Relaxed structures: BaZnGa

In BaZnGa, one Ga atom in 8 was replaced by Li or Si. All runs used one cell of 24 atoms, in which the atoms and the lattice relaxed.

BaZnGa (P-6m2), relaxed in PBEsol (GPAW):
{"group": "P-6m2", "cell": {"a": 4.369, "c": 5.035}, "sites": [["Ba", "1a", 0, 0, 0], ["Ga", "1f", "2/3", "1/3", 0.5], ["Zn", "1d", "1/3", "2/3", 0.5]]}

Li substituting for Ga in BaZnGa (P-6m2), 1 in 8, relaxed in r2SCAN (VASP):
{"group": "P-6m2", "cell": {"a": 8.891, "c": 10.218}, "sites": [["Ba", "2i", "2/3", "1/3", 0.2632], ["Ba", "6n", 0.1703, 0.3407, 0.2543], ["Ga", "1b", 0, 0, 0.5], ["Ga", "3j", 0.0084, 0.5042, 0], ["Ga", "3k", 0.0024, 0.5012, 0.5], ["Li", "1a", 0, 0, 0], ["Zn", "1c", "1/3", "2/3", 0], ["Zn", "1d", "1/3", "2/3", 0.5], ["Zn", "3j", 0.3662, 0.1831, 0], ["Zn", "3k", 0.331, 0.1655, 0.5]]}

Li substituting for Ga in BaZnGa (P-6m2), 1 in 8, relaxed in PBEsol (GPAW):
{"group": "P-6m2", "cell": {"a": 8.825, "c": 9.996}, "sites": [["Ba", "2i", "2/3", "1/3", 0.2603], ["Ba", "6n", 0.1695, 0.3391, 0.2529], ["Ga", "1b", 0, 0, 0.5], ["Ga", "3j", 0.0074, 0.5037, 0], ["Ga", "3k", 0.0019, 0.501, 0.5], ["Li", "1a", 0, 0, 0], ["Zn", "1c", "1/3", "2/3", 0], ["Zn", "1d", "1/3", "2/3", 0.5], ["Zn", "3j", 0.3589, 0.1795, 0], ["Zn", "3k", 0.332, 0.166, 0.5]]}

Si substituting for Ga in BaZnGa (P-6m2), 1 in 8, relaxed in r2SCAN (VASP):
{"group": "P-6m2", "cell": {"a": 8.758, "c": 10.281}, "sites": [["Ba", "2i", "2/3", "1/3", 0.2493], ["Ba", "6n", 0.1652, 0.3303, 0.2464], ["Ga", "1b", 0, 0, 0.5], ["Ga", "3j", 0.5032, 0.0065, 0], ["Ga", "3k", 0.0015, 0.5007, 0.5], ["Si", "1a", 0, 0, 0], ["Zn", "1c", "1/3", "2/3", 0], ["Zn", "1d", "1/3", "2/3", 0.5], ["Zn", "3j", 0.3237, 0.1619, 0], ["Zn", "3k", 0.3334, 0.1667, 0.5]]}

Si substituting for Ga in BaZnGa (P-6m2), 1 in 8, relaxed in PBEsol (GPAW):
{"group": "P-6m2", "cell": {"a": 8.72, "c": 10.025}, "sites": [["Ba", "2i", "2/3", "1/3", 0.2496], ["Ba", "6n", 0.1647, 0.3294, 0.2473], ["Ga", "1b", 0, 0, 0.5], ["Ga", "3j", 0.5031, 0.0061, 0], ["Ga", "3k", 0.0007, 0.5004, 0.5], ["Si", "1a", 0, 0, 0], ["Zn", "1c", "1/3", "2/3", 0], ["Zn", "1d", "1/3", "2/3", 0.5], ["Zn", "3j", 0.3233, 0.1617, 0], ["Zn", "3k", 0.3335, 0.1667, 0.5]]}
